Relaxed structures: C5H14ClN3

Hydrostatic pressure was applied to C5H14ClN3. The atoms and the lattice relaxed at each pressure.

C5H14ClN3 (P21/c), relaxed in HSE06+D3 (VASP) (doubtful: two programs disagree under rVV10):
{"group": "P2_1/c", "cell": {"a": 6.978, "b": 12.863, "c": 10.011, "beta": 117.81}, "sites": [["C", "4e", 0.0092, 0.1149, 0.3531], ["C", "4e", 0.1128, 0.2456, 0.0387], ["C", "4e", 0.1296, 0.0209, 0.841], ["C", "4e", 0.2353, 0.6649, 0.0455], ["C", "4e", 0.3564, 0.6279, 0.3587], ["Cl", "4e", 0.4189, 0.5837, 0.7605], ["H", "4e", 0.0238, 0.1749, 0.0347], ["H", "4e", 0.0305, 0.5551, 0.7211], ["H", "4e", 0.161, 0.0067, 0.9571], ["H", "4e", 0.1905, 0.6643, 0.9256], ["H", "4e", 0.1984, 0.2264, 0.6552], ["H", "4e", 0.2323, 0.2275, 0.0013], ["H", "4e", 0.2512, 0.0752, 0.8427], ["H", "4e", 0.259, 0.049, 0.3289], ["H", "4e", 0.3111, 0.5907, 0.0931], ["H", "4e", 0.3281, 0.0968, 0.5065], ["H", "4e", 0.3464, 0.7083, 0.3222], ["H", "4e", 0.3507, 0.7278, 0.1], ["H", "4e", 0.3943, 0.6263, 0.4776], ["H", "4e", 0.4843, 0.5872, 0.3461], ["N", "4e", 0.0403, 0.6788, 0.0615], ["N", "4e", 0.1497, 0.5756, 0.274], ["N", "4e", 0.2163, 0.094, 0.3945]]}

C5H14ClN3 (P21/c), relaxed in rVV10 (our DFT code) (doubtful: two programs disagree under rVV10):
{"group": "P2_1/c", "cell": {"a": 6.999, "b": 12.68, "c": 10.004, "beta": 118.0}, "sites": [["C", "4e", 0.0095, 0.1162, 0.3539], ["C", "4e", 0.1131, 0.242, 0.0442], ["C", "4e", 0.1326, 0.0232, 0.8431], ["C", "4e", 0.2369, 0.6645, 0.0424], ["C", "4e", 0.3606, 0.63, 0.3604], ["Cl", "4e", 0.4198, 0.5845, 0.7568], ["H", "4e", 0.022, 0.1704, 0.0399], ["H", "4e", 0.0295, 0.5571, 0.7187], ["H", "4e", 0.1683, 0.009, 0.9611], ["H", "4e", 0.192, 0.6637, 0.9214], ["H", "4e", 0.1985, 0.2289, 0.6616], ["H", "4e", 0.2333, 0.2231, 0.0072], ["H", "4e", 0.2531, 0.0787, 0.8424], ["H", "4e", 0.2613, 0.0514, 0.327], ["H", "4e", 0.312, 0.5887, 0.0912], ["H", "4e", 0.3318, 0.0975, 0.508], ["H", "4e", 0.3499, 0.7121, 0.3233], ["H", "4e", 0.353, 0.7288, 0.0976], ["H", "4e", 0.4005, 0.6282, 0.4805], ["H", "4e", 0.4875, 0.5881, 0.3462], ["N", "4e", 0.0401, 0.6799, 0.0579], ["N", "4e", 0.1513, 0.5763, 0.2754], ["N", "4e", 0.2193, 0.0968, 0.3943]]}

C5H14ClN3 (P21/c), relaxed in r2SCAN+D3(BJ) (our DFT code) (doubtful: two programs disagree under rVV10):
{"group": "P2_1/c", "cell": {"a": 6.934, "b": 12.78, "c": 9.973, "beta": 117.55}, "sites": [["C", "4e", 0.0077, 0.1154, 0.3519], ["C", "4e", 0.1115, 0.2438, 0.0385], ["C", "4e", 0.1323, 0.0219, 0.8428], ["C", "4e", 0.2385, 0.6655, 0.0452], ["C", "4e", 0.3604, 0.6284, 0.3598], ["Cl", "4e", 0.4211, 0.5853, 0.7602], ["H", "4e", 0.0215, 0.1728, 0.0347], ["H", "4e", 0.0284, 0.5561, 0.7195], ["H", "4e", 0.1639, 0.0073, 0.9591], ["H", "4e", 0.1927, 0.665, 0.9249], ["H", "4e", 0.1964, 0.2275, 0.6548], ["H", "4e", 0.2318, 0.2256, 0.0008], ["H", "4e", 0.2549, 0.0762, 0.8442], ["H", "4e", 0.2591, 0.0493, 0.3268], ["H", "4e", 0.3139, 0.5907, 0.0927], ["H", "4e", 0.3279, 0.0974, 0.505], ["H", "4e", 0.3502, 0.7092, 0.3229], ["H", "4e", 0.3543, 0.7288, 0.0996], ["H", "4e", 0.3978, 0.6267, 0.4788], ["H", "4e", 0.4884, 0.5872, 0.3465], ["N", "4e", 0.0426, 0.68, 0.0624], ["N", "4e", 0.1522, 0.5756, 0.2752], ["N", "4e", 0.2165, 0.095, 0.3926]]}

C5H14ClN3 (P21/c), relaxed in vdW-DF3-opt2 (Quantum ESPRESSO):
{"group": "P2_1/c", "cell": {"a": 6.949, "b": 12.697, "c": 9.952, "beta": 117.6}, "sites": [["C", "4e", 0.0104, 0.1152, 0.354], ["C", "4e", 0.1133, 0.2424, 0.0427], ["C", "4e", 0.1318, 0.0238, 0.8423], ["C", "4e", 0.2373, 0.6648, 0.0425], ["C", "4e", 0.3593, 0.6291, 0.3592], ["Cl", "4e", 0.4196, 0.5849, 0.7576], ["H", "4e", 0.0222, 0.1703, 0.0386], ["H", "4e", 0.0303, 0.5587, 0.7207], ["H", "4e", 0.1637, 0.0091, 0.9602], ["H", "4e", 0.1921, 0.6644, 0.9207], ["H", "4e", 0.1993, 0.2287, 0.6608], ["H", "4e", 0.2346, 0.2242, 0.0045], ["H", "4e", 0.2555, 0.079, 0.8435], ["H", "4e", 0.2637, 0.0491, 0.3275], ["H", "4e", 0.3125, 0.5887, 0.091], ["H", "4e", 0.3331, 0.0973, 0.5087], ["H", "4e", 0.3476, 0.7112, 0.3215], ["H", "4e", 0.3541, 0.7292, 0.098], ["H", "4e", 0.3977, 0.6273, 0.4799], ["H", "4e", 0.4884, 0.5875, 0.3455], ["N", "4e", 0.0404, 0.68, 0.0589], ["N", "4e", 0.151, 0.575, 0.2743], ["N", "4e", 0.2204, 0.0949, 0.3947]]}

C5H14ClN3 (P21/c), relaxed in optB88-vdW (SIESTA):
{"group": "P2_1/c", "cell": {"a": 6.979, "b": 12.609, "c": 9.975, "beta": 117.84}, "sites": [["C", "4e", 0.0164, 0.1175, 0.3542], ["C", "4e", 0.1161, 0.2399, 0.0477], ["C", "4e", 0.1293, 0.0231, 0.8462], ["C", "4e", 0.2315, 0.6606, 0.038], ["C", "4e", 0.3589, 0.6312, 0.3591], ["Cl", "4e", 0.4221, 0.585, 0.757], ["H", "4e", 0.021, 0.1667, 0.0428], ["H", "4e", 0.0386, 0.5567, 0.7135], ["H", "4e", 0.1731, 0.0081, 0.9685], ["H", "4e", 0.1842, 0.6615, 0.9137], ["H", "4e", 0.2029, 0.23, 0.668], ["H", "4e", 0.2399, 0.22, 0.01], ["H", "4e", 0.2489, 0.0812, 0.8416], ["H", "4e", 0.2704, 0.0531, 0.3243], ["H", "4e", 0.3, 0.5805, 0.0848], ["H", "4e", 0.3427, 0.0993, 0.5097], ["H", "4e", 0.3463, 0.7157, 0.3208], ["H", "4e", 0.3577, 0.7235, 0.0966], ["H", "4e", 0.4036, 0.6287, 0.483], ["H", "4e", 0.4861, 0.5879, 0.3412], ["N", "4e", 0.0357, 0.6807, 0.0555], ["N", "4e", 0.147, 0.5772, 0.2768], ["N", "4e", 0.2293, 0.1006, 0.3932]]}

C5H14ClN3 (P21/c), at 2 GPa, relaxed in HSE06+D3 (VASP):
{"group": "P2_1/c", "cell": {"a": 6.776, "b": 12.222, "c": 9.67, "beta": 117.66}, "sites": [["C", "4e", 0.0125, 0.1172, 0.3556], ["C", "4e", 0.1125, 0.2393, 0.0516], ["C", "4e", 0.1285, 0.0245, 0.8463], ["C", "4e", 0.2395, 0.6611, 0.0373], ["C", "4e", 0.3653, 0.6289, 0.3584], ["Cl", "4e", 0.42, 0.5885, 0.7537], ["H", "4e", 0.0183, 0.1651, 0.043], ["H", "4e", 0.039, 0.5577, 0.7136], ["H", "4e", 0.169, 0.008, 0.9675], ["H", "4e", 0.1937, 0.2324, 0.6725], ["H", "4e", 0.1952, 0.6616, 0.9137], ["H", "4e", 0.2403, 0.2212, 0.0173], ["H", "4e", 0.2466, 0.0844, 0.8443], ["H", "4e", 0.2674, 0.0535, 0.324], ["H", "4e", 0.3096, 0.5815, 0.0848], ["H", "4e", 0.3417, 0.1021, 0.509], ["H", "4e", 0.356, 0.7132, 0.3201], ["H", "4e", 0.3636, 0.7246, 0.096], ["H", "4e", 0.4072, 0.6277, 0.4818], ["H", "4e", 0.4929, 0.5844, 0.3428], ["N", "4e", 0.0394, 0.68, 0.0525], ["N", "4e", 0.1513, 0.5751, 0.2742], ["N", "4e", 0.2259, 0.1004, 0.3934]]}

C5H14ClN3 (P21/c), at 2 GPa, relaxed in rVV10 (our DFT code):
{"group": "P2_1/c", "cell": {"a": 6.778, "b": 12.164, "c": 9.7, "beta": 117.64}, "sites": [["C", "4e", 0.0134, 0.1175, 0.356], ["C", "4e", 0.113, 0.2375, 0.0548], ["C", "4e", 0.1301, 0.0266, 0.8474], ["C", "4e", 0.2412, 0.66, 0.0351], ["C", "4e", 0.3679, 0.6304, 0.3598], ["Cl", "4e", 0.4208, 0.5893, 0.7507], ["H", "4e", 0.017, 0.1626, 0.045], ["H", "4e", 0.0385, 0.56, 0.7127], ["H", "4e", 0.1717, 0.0103, 0.9694], ["H", "4e", 0.1931, 0.234, 0.6762], ["H", "4e", 0.1969, 0.6603, 0.9111], ["H", "4e", 0.2425, 0.2193, 0.0212], ["H", "4e", 0.2493, 0.0867, 0.8444], ["H", "4e", 0.2704, 0.0548, 0.3221], ["H", "4e", 0.3109, 0.5795, 0.0834], ["H", "4e", 0.3458, 0.1018, 0.5093], ["H", "4e", 0.3569, 0.7155, 0.3206], ["H", "4e", 0.3663, 0.7241, 0.0941], ["H", "4e", 0.4103, 0.6292, 0.4836], ["H", "4e", 0.4966, 0.586, 0.3437], ["N", "4e", 0.039, 0.68, 0.0502], ["N", "4e", 0.1521, 0.575, 0.2753], ["N", "4e", 0.2295, 0.1023, 0.3927]]}

C5H14ClN3 (P21/c), at 2 GPa, relaxed in r2SCAN+D3(BJ) (our DFT code):
{"group": "P2_1/c", "cell": {"a": 6.714, "b": 12.187, "c": 9.64, "beta": 117.31}, "sites": [["C", "4e", 0.0122, 0.1175, 0.3543], ["C", "4e", 0.1109, 0.2383, 0.0511], ["C", "4e", 0.1293, 0.025, 0.848], ["C", "4e", 0.2425, 0.6605, 0.0369], ["C", "4e", 0.3682, 0.6294, 0.3594], ["Cl", "4e", 0.4243, 0.5905, 0.7538], ["H", "4e", 0.0146, 0.1643, 0.0422], ["H", "4e", 0.0388, 0.5584, 0.7119], ["H", "4e", 0.1697, 0.0084, 0.9693], ["H", "4e", 0.1915, 0.2331, 0.6718], ["H", "4e", 0.198, 0.6612, 0.9132], ["H", "4e", 0.2401, 0.2198, 0.0168], ["H", "4e", 0.2491, 0.0847, 0.8459], ["H", "4e", 0.2688, 0.0545, 0.3208], ["H", "4e", 0.3118, 0.5806, 0.0844], ["H", "4e", 0.3432, 0.1023, 0.5066], ["H", "4e", 0.3579, 0.7138, 0.3205], ["H", "4e", 0.3677, 0.724, 0.0954], ["H", "4e", 0.4098, 0.6281, 0.4828], ["H", "4e", 0.4972, 0.5853, 0.3435], ["N", "4e", 0.0408, 0.6802, 0.0531], ["N", "4e", 0.1524, 0.5752, 0.2758], ["N", "4e", 0.2276, 0.1018, 0.3908]]}

C5H14ClN3 (P21/c), at 2 GPa, relaxed in vdW-DF3-opt2 (Quantum ESPRESSO):
{"group": "P2_1/c", "cell": {"a": 6.737, "b": 12.117, "c": 9.648, "beta": 117.49}, "sites": [["C", "4e", 0.0148, 0.1175, 0.3562], ["C", "4e", 0.1125, 0.2369, 0.0547], ["C", "4e", 0.1291, 0.0266, 0.8477], ["C", "4e", 0.241, 0.6593, 0.0347], ["C", "4e", 0.3674, 0.6301, 0.3587], ["Cl", "4e", 0.4225, 0.5899, 0.7513], ["H", "4e", 0.0145, 0.1619, 0.0454], ["H", "4e", 0.041, 0.5601, 0.7125], ["H", "4e", 0.171, 0.0096, 0.9705], ["H", "4e", 0.1944, 0.2343, 0.6769], ["H", "4e", 0.1967, 0.6603, 0.9098], ["H", "4e", 0.2422, 0.2179, 0.02], ["H", "4e", 0.2494, 0.0873, 0.8451], ["H", "4e", 0.2733, 0.0548, 0.3217], ["H", "4e", 0.3086, 0.5776, 0.0823], ["H", "4e", 0.3486, 0.1027, 0.5101], ["H", "4e", 0.3558, 0.7158, 0.3189], ["H", "4e", 0.3689, 0.723, 0.0949], ["H", "4e", 0.4104, 0.629, 0.4836], ["H", "4e", 0.4971, 0.5854, 0.3423], ["N", "4e", 0.0387, 0.6802, 0.0501], ["N", "4e", 0.1513, 0.5747, 0.2749], ["N", "4e", 0.2314, 0.1023, 0.3928]]}

C5H14ClN3 (P21/c), at 2 GPa, relaxed in optB88-vdW (SIESTA):
{"group": "P2_1/c", "cell": {"a": 6.782, "b": 12.102, "c": 9.728, "beta": 117.73}, "sites": [["C", "4e", 0.0178, 0.1174, 0.3576], ["C", "4e", 0.1147, 0.2366, 0.0586], ["C", "4e", 0.1287, 0.0278, 0.8485], ["C", "4e", 0.2401, 0.6577, 0.0335], ["C", "4e", 0.3671, 0.6307, 0.3588], ["Cl", "4e", 0.4216, 0.5894, 0.7507], ["H", "4e", 0.0152, 0.16, 0.0482], ["H", "4e", 0.0446, 0.5615, 0.7111], ["H", "4e", 0.1749, 0.0102, 0.9733], ["H", "4e", 0.1959, 0.2337, 0.6824], ["H", "4e", 0.1959, 0.6591, 0.9072], ["H", "4e", 0.2477, 0.2175, 0.0251], ["H", "4e", 0.2489, 0.0902, 0.8444], ["H", "4e", 0.2765, 0.0545, 0.3222], ["H", "4e", 0.3065, 0.5739, 0.0816], ["H", "4e", 0.3536, 0.1021, 0.5128], ["H", "4e", 0.3542, 0.7182, 0.3182], ["H", "4e", 0.371, 0.722, 0.0958], ["H", "4e", 0.4116, 0.6293, 0.4853], ["H", "4e", 0.4978, 0.5851, 0.3415], ["N", "4e", 0.0365, 0.6798, 0.0475], ["N", "4e", 0.15, 0.5746, 0.2752], ["N", "4e", 0.2365, 0.1041, 0.3938]]}

C5H14ClN3 (P21/c), at 4 GPa, relaxed in HSE06+D3 (VASP):
{"group": "P2_1/c", "cell": {"a": 6.641, "b": 11.855, "c": 9.497, "beta": 117.57}, "sites": [["C", "4e", 0.0145, 0.1171, 0.357], ["C", "4e", 0.1134, 0.2375, 0.059], ["C", "4e", 0.1271, 0.0279, 0.849], ["C", "4e", 0.2441, 0.6591, 0.0351], ["C", "4e", 0.3695, 0.6288, 0.3593], ["Cl", "4e", 0.4215, 0.5912, 0.75], ["H", "4e", 0.0172, 0.1609, 0.0485], ["H", "4e", 0.0444, 0.5611, 0.7103], ["H", "4e", 0.1704, 0.0098, 0.9723], ["H", "4e", 0.1914, 0.2332, 0.6816], ["H", "4e", 0.2019, 0.66, 0.9101], ["H", "4e", 0.245, 0.091, 0.8468], ["H", "4e", 0.2471, 0.2191, 0.0275], ["H", "4e", 0.2738, 0.0543, 0.3223], ["H", "4e", 0.3123, 0.5767, 0.0833], ["H", "4e", 0.3501, 0.1042, 0.5107], ["H", "4e", 0.3593, 0.7154, 0.3195], ["H", "4e", 0.3718, 0.7236, 0.0963], ["H", "4e", 0.4123, 0.6281, 0.4847], ["H", "4e", 0.4998, 0.5833, 0.3437], ["N", "4e", 0.0391, 0.6797, 0.0483], ["N", "4e", 0.1519, 0.5733, 0.2746], ["N", "4e", 0.2319, 0.1026, 0.3932]]}

C5H14ClN3 (P21/c), at 4 GPa, relaxed in rVV10 (our DFT code):
{"group": "P2_1/c", "cell": {"a": 6.648, "b": 11.822, "c": 9.555, "beta": 117.53}, "sites": [["C", "4e", 0.0173, 0.1174, 0.357], ["C", "4e", 0.1127, 0.236, 0.0611], ["C", "4e", 0.1265, 0.0296, 0.8504], ["C", "4e", 0.2444, 0.6557, 0.0333], ["C", "4e", 0.3698, 0.6304, 0.3603], ["Cl", "4e", 0.4248, 0.5923, 0.7478], ["H", "4e", 0.0124, 0.1597, 0.0493], ["H", "4e", 0.0457, 0.5631, 0.7093], ["H", "4e", 0.1698, 0.0113, 0.9738], ["H", "4e", 0.1912, 0.2348, 0.6839], ["H", "4e", 0.2023, 0.6569, 0.9083], ["H", "4e", 0.2462, 0.0927, 0.8479], ["H", "4e", 0.247, 0.2166, 0.0296], ["H", "4e", 0.2783, 0.0567, 0.3196], ["H", "4e", 0.3099, 0.5721, 0.0816], ["H", "4e", 0.3556, 0.1044, 0.5099], ["H", "4e", 0.3577, 0.7177, 0.3198], ["H", "4e", 0.3746, 0.72, 0.0952], ["H", "4e", 0.4135, 0.6295, 0.4858], ["H", "4e", 0.4994, 0.0848, 0.1561], ["N", "4e", 0.0375, 0.6786, 0.0462], ["N", "4e", 0.1505, 0.5734, 0.2757], ["N", "4e", 0.2372, 0.1054, 0.3917]]}

C5H14ClN3 (P21/c), at 4 GPa, relaxed in r2SCAN+D3(BJ) (our DFT code):
{"group": "P2_1/c", "cell": {"a": 6.578, "b": 11.838, "c": 9.481, "beta": 117.24}, "sites": [["C", "4e", 0.016, 0.1171, 0.3557], ["C", "4e", 0.1108, 0.2368, 0.0581], ["C", "4e", 0.1263, 0.0284, 0.851], ["C", "4e", 0.2464, 0.6563, 0.0347], ["C", "4e", 0.371, 0.6291, 0.3599], ["Cl", "4e", 0.4278, 0.5937, 0.7501], ["H", "4e", 0.0106, 0.161, 0.0466], ["H", "4e", 0.0462, 0.5615, 0.7082], ["H", "4e", 0.1697, 0.0098, 0.9741], ["H", "4e", 0.1887, 0.2341, 0.6807], ["H", "4e", 0.2037, 0.6577, 0.9096], ["H", "4e", 0.2454, 0.2176, 0.0264], ["H", "4e", 0.2457, 0.0914, 0.8488], ["H", "4e", 0.2769, 0.056, 0.3186], ["H", "4e", 0.3122, 0.5733, 0.0823], ["H", "4e", 0.3536, 0.1047, 0.508], ["H", "4e", 0.3598, 0.7156, 0.3196], ["H", "4e", 0.3768, 0.7199, 0.0962], ["H", "4e", 0.4135, 0.6283, 0.4852], ["H", "4e", 0.4977, 0.0837, 0.1563], ["N", "4e", 0.0397, 0.6788, 0.0487], ["N", "4e", 0.1516, 0.573, 0.2757], ["N", "4e", 0.2356, 0.1044, 0.3904]]}

C5H14ClN3 (P21/c), at 4 GPa, relaxed in vdW-DF3-opt2 (Quantum ESPRESSO):
{"group": "P2_1/c", "cell": {"a": 6.606, "b": 11.769, "c": 9.501, "beta": 117.43}, "sites": [["C", "4e", 0.018, 0.1172, 0.3573], ["C", "4e", 0.1122, 0.2357, 0.0613], ["C", "4e", 0.1261, 0.0299, 0.8508], ["C", "4e", 0.2453, 0.6554, 0.0334], ["C", "4e", 0.3702, 0.6299, 0.3596], ["Cl", "4e", 0.4259, 0.5929, 0.748], ["H", "4e", 0.0108, 0.1588, 0.0499], ["H", "4e", 0.0482, 0.5631, 0.7084], ["H", "4e", 0.1714, 0.0111, 0.9754], ["H", "4e", 0.1912, 0.2346, 0.6851], ["H", "4e", 0.2035, 0.6571, 0.9074], ["H", "4e", 0.246, 0.0939, 0.8479], ["H", "4e", 0.2477, 0.2161, 0.0296], ["H", "4e", 0.2805, 0.0564, 0.3194], ["H", "4e", 0.3095, 0.5707, 0.0814], ["H", "4e", 0.3575, 0.7178, 0.3183], ["H", "4e", 0.358, 0.1048, 0.5113], ["H", "4e", 0.3778, 0.7196, 0.0964], ["H", "4e", 0.414, 0.6292, 0.4862], ["H", "4e", 0.498, 0.0839, 0.1571], ["N", "4e", 0.0381, 0.6789, 0.0462], ["N", "4e", 0.1507, 0.5728, 0.2754], ["N", "4e", 0.2386, 0.1049, 0.3923]]}

C5H14ClN3 (P21/c), at 4 GPa, relaxed in optB88-vdW (SIESTA):
{"group": "P2_1/c", "cell": {"a": 6.668, "b": 11.741, "c": 9.607, "beta": 117.88}, "sites": [["C", "4e", 0.0212, 0.1171, 0.3588], ["C", "4e", 0.1151, 0.2354, 0.0653], ["C", "4e", 0.1254, 0.0314, 0.8511], ["C", "4e", 0.2441, 0.654, 0.0336], ["C", "4e", 0.3693, 0.6306, 0.3602], ["Cl", "4e", 0.424, 0.5916, 0.7472], ["H", "4e", 0.0126, 0.1567, 0.0526], ["H", "4e", 0.0518, 0.5648, 0.708], ["H", "4e", 0.1745, 0.012, 0.9774], ["H", "4e", 0.1929, 0.2338, 0.6903], ["H", "4e", 0.2029, 0.6558, 0.9065], ["H", "4e", 0.2453, 0.0972, 0.8475], ["H", "4e", 0.2539, 0.2156, 0.0353], ["H", "4e", 0.2838, 0.0561, 0.321], ["H", "4e", 0.3079, 0.5674, 0.0826], ["H", "4e", 0.3556, 0.7205, 0.3185], ["H", "4e", 0.3628, 0.104, 0.5147], ["H", "4e", 0.3786, 0.7193, 0.0987], ["H", "4e", 0.4147, 0.6295, 0.4883], ["H", "4e", 0.4979, 0.0837, 0.157], ["N", "4e", 0.0353, 0.6785, 0.0439], ["N", "4e", 0.1489, 0.5726, 0.2755], ["N", "4e", 0.2438, 0.1068, 0.394]]}

C5H14ClN3 (P21/c), at 6 GPa, relaxed in HSE06+D3 (VASP):
{"group": "P2_1/c", "cell": {"a": 6.545, "b": 11.556, "c": 9.398, "beta": 117.69}, "sites": [["C", "4e", 0.0175, 0.1169, 0.3583], ["C", "4e", 0.1135, 0.2363, 0.0644], ["C", "4e", 0.125, 0.031, 0.8509], ["C", "4e", 0.2469, 0.6557, 0.0343], ["C", "4e", 0.3711, 0.6291, 0.3601], ["Cl", "4e", 0.423, 0.5928, 0.7468], ["H", "4e", 0.0134, 0.1587, 0.0536], ["H", "4e", 0.0493, 0.5646, 0.7088], ["H", "4e", 0.1692, 0.0112, 0.9751], ["H", "4e", 0.1926, 0.2332, 0.688], ["H", "4e", 0.2068, 0.657, 0.9085], ["H", "4e", 0.2443, 0.0964, 0.85], ["H", "4e", 0.2494, 0.216, 0.0337], ["H", "4e", 0.28, 0.056, 0.3209], ["H", "4e", 0.3124, 0.5707, 0.083], ["H", "4e", 0.3584, 0.1063, 0.5121], ["H", "4e", 0.3593, 0.7177, 0.3192], ["H", "4e", 0.3785, 0.7205, 0.0979], ["H", "4e", 0.4147, 0.6286, 0.4868], ["H", "4e", 0.496, 0.0831, 0.1553], ["N", "4e", 0.0382, 0.6787, 0.0451], ["N", "4e", 0.1511, 0.5716, 0.2746], ["N", "4e", 0.2382, 0.105, 0.3933]]}

C5H14ClN3 (P21/c), at 6 GPa, relaxed in rVV10 (our DFT code):
{"group": "P2_1/c", "cell": {"a": 6.558, "b": 11.578, "c": 9.445, "beta": 117.56}, "sites": [["C", "4e", 0.0201, 0.1167, 0.3589], ["C", "4e", 0.1153, 0.2354, 0.0665], ["C", "4e", 0.1251, 0.0326, 0.8516], ["C", "4e", 0.2466, 0.6541, 0.0317], ["C", "4e", 0.3711, 0.6303, 0.3601], ["Cl", "4e", 0.4249, 0.5935, 0.7447], ["H", "4e", 0.0128, 0.1583, 0.0567], ["H", "4e", 0.0488, 0.5674, 0.7091], ["H", "4e", 0.1671, 0.0127, 0.9756], ["H", "4e", 0.1972, 0.2337, 0.6902], ["H", "4e", 0.206, 0.6558, 0.9058], ["H", "4e", 0.2478, 0.0969, 0.8513], ["H", "4e", 0.2494, 0.214, 0.0338], ["H", "4e", 0.2836, 0.0566, 0.3193], ["H", "4e", 0.3113, 0.5686, 0.0803], ["H", "4e", 0.3574, 0.7193, 0.319], ["H", "4e", 0.3631, 0.1058, 0.5119], ["H", "4e", 0.3789, 0.7191, 0.0957], ["H", "4e", 0.4156, 0.6293, 0.487], ["H", "4e", 0.496, 0.0846, 0.1566], ["N", "4e", 0.0361, 0.6779, 0.0427], ["N", "4e", 0.15, 0.5715, 0.2749], ["N", "4e", 0.2426, 0.1065, 0.3925]]}

C5H14ClN3 (P21/c), at 6 GPa, relaxed in r2SCAN+D3(BJ) (our DFT code):
{"group": "P2_1/c", "cell": {"a": 6.493, "b": 11.57, "c": 9.375, "beta": 117.25}, "sites": [["C", "4e", 0.0189, 0.1165, 0.3574], ["C", "4e", 0.1116, 0.2359, 0.0636], ["C", "4e", 0.1241, 0.0317, 0.8526], ["C", "4e", 0.2487, 0.6538, 0.0332], ["C", "4e", 0.3715, 0.6288, 0.36], ["Cl", "4e", 0.4291, 0.5953, 0.7472], ["H", "4e", 0.0087, 0.159, 0.0524], ["H", "4e", 0.0506, 0.5654, 0.707], ["H", "4e", 0.1671, 0.0112, 0.9765], ["H", "4e", 0.1903, 0.2336, 0.687], ["H", "4e", 0.2078, 0.6556, 0.9072], ["H", "4e", 0.245, 0.0966, 0.852], ["H", "4e", 0.2479, 0.2151, 0.0321], ["H", "4e", 0.2824, 0.0565, 0.318], ["H", "4e", 0.3126, 0.5686, 0.0814], ["H", "4e", 0.3586, 0.7172, 0.3187], ["H", "4e", 0.3612, 0.1061, 0.5099], ["H", "4e", 0.3817, 0.7181, 0.0967], ["H", "4e", 0.4143, 0.6281, 0.4865], ["H", "4e", 0.495, 0.083, 0.1561], ["N", "4e", 0.0384, 0.6777, 0.0451], ["N", "4e", 0.1504, 0.5708, 0.275], ["N", "4e", 0.2411, 0.1059, 0.391]]}

C5H14ClN3 (P21/c), at 6 GPa, relaxed in vdW-DF3-opt2 (Quantum ESPRESSO):
{"group": "P2_1/c", "cell": {"a": 6.515, "b": 11.495, "c": 9.404, "beta": 117.46}, "sites": [["C", "4e", 0.0212, 0.116, 0.3587], ["C", "4e", 0.1124, 0.2355, 0.0666], ["C", "4e", 0.1238, 0.0332, 0.8533], ["C", "4e", 0.2485, 0.6523, 0.0333], ["C", "4e", 0.3706, 0.6297, 0.3603], ["Cl", "4e", 0.4284, 0.5948, 0.7455], ["H", "4e", 0.0088, 0.1569, 0.0532], ["H", "4e", 0.0532, 0.5667, 0.7052], ["H", "4e", 0.1711, 0.0123, 0.9789], ["H", "4e", 0.188, 0.2339, 0.6913], ["H", "4e", 0.209, 0.6541, 0.9066], ["H", "4e", 0.2435, 0.1, 0.8513], ["H", "4e", 0.253, 0.2154, 0.0381], ["H", "4e", 0.2868, 0.0565, 0.3187], ["H", "4e", 0.3114, 0.5657, 0.0825], ["H", "4e", 0.3563, 0.7193, 0.3176], ["H", "4e", 0.3658, 0.1066, 0.5126], ["H", "4e", 0.3832, 0.7174, 0.0982], ["H", "4e", 0.414, 0.6294, 0.4879], ["H", "4e", 0.4943, 0.0833, 0.1553], ["N", "4e", 0.037, 0.6773, 0.0433], ["N", "4e", 0.1496, 0.5702, 0.2751], ["N", "4e", 0.2446, 0.1063, 0.3924]]}

C5H14ClN3 (P21/c), at 6 GPa, relaxed in optB88-vdW (SIESTA):
{"group": "P2_1/c", "cell": {"a": 6.578, "b": 11.464, "c": 9.527, "beta": 117.91}, "sites": [["C", "4e", 0.0243, 0.1158, 0.3601], ["C", "4e", 0.1147, 0.235, 0.0695], ["C", "4e", 0.1229, 0.0347, 0.8532], ["C", "4e", 0.2476, 0.6511, 0.0341], ["C", "4e", 0.3695, 0.6303, 0.3609], ["Cl", "4e", 0.4274, 0.5937, 0.7452], ["H", "4e", 0.0099, 0.1544, 0.0543], ["H", "4e", 0.057, 0.5682, 0.705], ["H", "4e", 0.1743, 0.013, 0.9802], ["H", "4e", 0.1883, 0.2335, 0.695], ["H", "4e", 0.209, 0.6528, 0.9068], ["H", "4e", 0.2424, 0.1034, 0.8505], ["H", "4e", 0.259, 0.2151, 0.0434], ["H", "4e", 0.2901, 0.0563, 0.3203], ["H", "4e", 0.3103, 0.5627, 0.0848], ["H", "4e", 0.3543, 0.7218, 0.3176], ["H", "4e", 0.3703, 0.106, 0.5154], ["H", "4e", 0.3836, 0.7176, 0.1008], ["H", "4e", 0.4136, 0.6296, 0.4894], ["H", "4e", 0.4943, 0.0828, 0.1547], ["N", "4e", 0.0344, 0.6768, 0.0413], ["N", "4e", 0.1478, 0.5699, 0.275], ["N", "4e", 0.2496, 0.1084, 0.3938]]}

C5H14ClN3 (P21/c), at 8 GPa, relaxed in HSE06+D3 (VASP):
{"group": "P2_1/c", "cell": {"a": 6.475, "b": 11.276, "c": 9.352, "beta": 117.86}, "sites": [["C", "4e", 0.0195, 0.1157, 0.3593], ["C", "4e", 0.1114, 0.2366, 0.0695], ["C", "4e", 0.1228, 0.0346, 0.8527], ["C", "4e", 0.2527, 0.6524, 0.0372], ["C", "4e", 0.3709, 0.6291, 0.3621], ["Cl", "4e", 0.4246, 0.5939, 0.7446], ["H", "4e", 0.0107, 0.1562, 0.054], ["H", "4e", 0.0533, 0.5692, 0.7077], ["H", "4e", 0.1657, 0.013, 0.9769], ["H", "4e", 0.1807, 0.2326, 0.6934], ["H", "4e", 0.2163, 0.6522, 0.9117], ["H", "4e", 0.2441, 0.102, 0.8544], ["H", "4e", 0.2563, 0.2176, 0.0463], ["H", "4e", 0.2849, 0.0563, 0.3209], ["H", "4e", 0.3182, 0.566, 0.0891], ["H", "4e", 0.3576, 0.7196, 0.3199], ["H", "4e", 0.3642, 0.107, 0.5137], ["H", "4e", 0.3847, 0.7193, 0.1015], ["H", "4e", 0.4126, 0.6292, 0.4889], ["H", "4e", 0.4928, 0.0825, 0.1511], ["N", "4e", 0.0388, 0.6766, 0.0431], ["N", "4e", 0.1503, 0.5692, 0.2748], ["N", "4e", 0.2426, 0.106, 0.3941]]}
